Relaxed structures: InAlPSb

In InAlPSb, one In atom in 9 was replaced by Cd, Sn or Pb. All runs used one cell of 36 atoms, in which the atoms and the lattice relaxed.

Cd substituting for In in InAlPSb (P3m1), 1 in 9, relaxed in r2SCAN (VASP):
{"group": "R3m", "cell": {"a": 12.549, "c": 21.388}, "sites": [["Al", "9b", 0.1103, 0.5552, 0.0636], ["Al", "9b", 0.1105, 0.2211, 0.7278], ["Al", "9b", 0.1108, 0.5554, 0.7301], ["Cd", "3a", 0, 0, 0.8705], ["In", "3a", 0, 0, 0.2144], ["In", "3a", 0, 0, 0.5457], ["In", "18c", 0.0021, 0.3389, 0.5463], ["P", "3a", 0, 0, 0.0947], ["P", "3a", 0, 0, 0.4261], ["P", "3a", 0, 0, 0.7539], ["P", "18c", 0.0005, 0.3344, 0.4265], ["Sb", "9b", 0.1062, 0.2125, 0.9394], ["Sb", "9b", 0.1092, 0.5546, 0.9385], ["Sb", "9b", 0.1094, 0.5547, 0.2698]]}

Cd substituting for In in InAlPSb (P3m1), 1 in 9, relaxed in PBE (VASP):
{"group": "R3m", "cell": {"a": 12.65, "c": 21.583}, "sites": [["Al", "9b", 0.1104, 0.5552, 0.0641], ["Al", "9b", 0.1108, 0.2217, 0.7276], ["Al", "9b", 0.1109, 0.5554, 0.7304], ["Cd", "3a", 0, 0, 0.8686], ["In", "3a", 0, 0, 0.2144], ["In", "3a", 0, 0, 0.5456], ["In", "18c", 0.0019, 0.3395, 0.5463], ["P", "3a", 0, 0, 0.0947], ["P", "3a", 0, 0, 0.4261], ["P", "3a", 0, 0, 0.7526], ["P", "18c", 0.0004, 0.3344, 0.4265], ["Sb", "9b", 0.1052, 0.2103, 0.9395], ["Sb", "9b", 0.109, 0.5545, 0.2696], ["Sb", "9b", 0.1092, 0.5546, 0.939]]}

Sn substituting for In in InAlPSb (P3m1), 1 in 9, relaxed in r2SCAN (VASP):
{"group": "R3m", "cell": {"a": 12.659, "c": 21.244}, "sites": [["Al", "9b", 0.1093, 0.5547, 0.3975], ["Al", "9b", 0.1108, 0.2216, 0.3958], ["Al", "9b", 0.1111, 0.2221, 0.0635], ["In", "3a", 0, 0, 0.2115], ["In", "3a", 0, 0, 0.5461], ["In", "18c", 0.0034, 0.3361, 0.212], ["P", "3a", 0, 0, 0.091], ["P", "3a", 0, 0, 0.4255], ["P", "3a", 0, 0, 0.7609], ["P", "18c", 0.0007, 0.3336, 0.0917], ["Sb", "9b", 0.1059, 0.5529, 0.6039], ["Sb", "9b", 0.1106, 0.2211, 0.2703], ["Sb", "9b", 0.1107, 0.2213, 0.6052], ["Sn", "3a", 0, 0, 0.883]]}

Sn substituting for In in InAlPSb (P3m1), 1 in 9, relaxed in PBE (VASP):
{"group": "R3m", "cell": {"a": 12.787, "c": 21.39}, "sites": [["Al", "9b", 0.1094, 0.5547, 0.3982], ["Al", "9b", 0.1108, 0.2215, 0.3961], ["Al", "9b", 0.1111, 0.2221, 0.0637], ["In", "3a", 0, 0, 0.2109], ["In", "3a", 0, 0, 0.546], ["In", "18c", 0.0041, 0.3367, 0.2119], ["P", "3a", 0, 0, 0.0903], ["P", "3a", 0, 0, 0.4253], ["P", "3a", 0, 0, 0.7615], ["P", "18c", 0.0009, 0.3337, 0.0914], ["Sb", "9b", 0.1051, 0.5525, 0.6035], ["Sb", "9b", 0.1103, 0.2206, 0.2702], ["Sb", "9b", 0.1105, 0.221, 0.6055], ["Sn", "3a", 0, 0, 0.8837]]}

Pb substituting for In in InAlPSb (P3m1), 1 in 9, relaxed in r2SCAN (VASP):
{"group": "R3m", "cell": {"a": 12.645, "c": 21.412}, "sites": [["Al", "9b", 0.1105, 0.5553, 0.7318], ["Al", "9b", 0.1108, 0.5554, 0.0623], ["Al", "9b", 0.1108, 0.5554, 0.394], ["In", "3a", 0, 0, 0.2142], ["In", "3a", 0, 0, 0.5455], ["In", "18c", 0.0008, 0.334, 0.5458], ["P", "3a", 0, 0, 0.094], ["P", "3a", 0, 0, 0.4254], ["P", "3a", 0, 0, 0.7499], ["P", "18c", 0.0003, 0.3324, 0.7595], ["Pb", "3a", 0, 0, 0.8797], ["Sb", "9b", 0.1037, 0.5519, 0.608], ["Sb", "9b", 0.1099, 0.555, 0.9372], ["Sb", "9b", 0.1108, 0.5554, 0.2696]]}

Pb substituting for In in InAlPSb (P3m1), 1 in 9, relaxed in PBE (VASP):
{"group": "R3m", "cell": {"a": 12.759, "c": 21.573}, "sites": [["Al", "9b", 0.1105, 0.5552, 0.7321], ["Al", "9b", 0.1108, 0.5554, 0.3947], ["Al", "9b", 0.1109, 0.5554, 0.0624], ["In", "3a", 0, 0, 0.2136], ["In", "3a", 0, 0, 0.5453], ["In", "18c", 0.0008, 0.3334, 0.5455], ["P", "3a", 0, 0, 0.0933], ["P", "3a", 0, 0, 0.425], ["P", "3a", 0, 0, 0.7508], ["P", "18c", 0.0002, 0.3325, 0.7591], ["Pb", "3a", 0, 0, 0.8804], ["Sb", "9b", 0.1025, 0.5513, 0.6079], ["Sb", "9b", 0.1102, 0.5551, 0.9372], ["Sb", "9b", 0.1111, 0.5555, 0.2701]]}
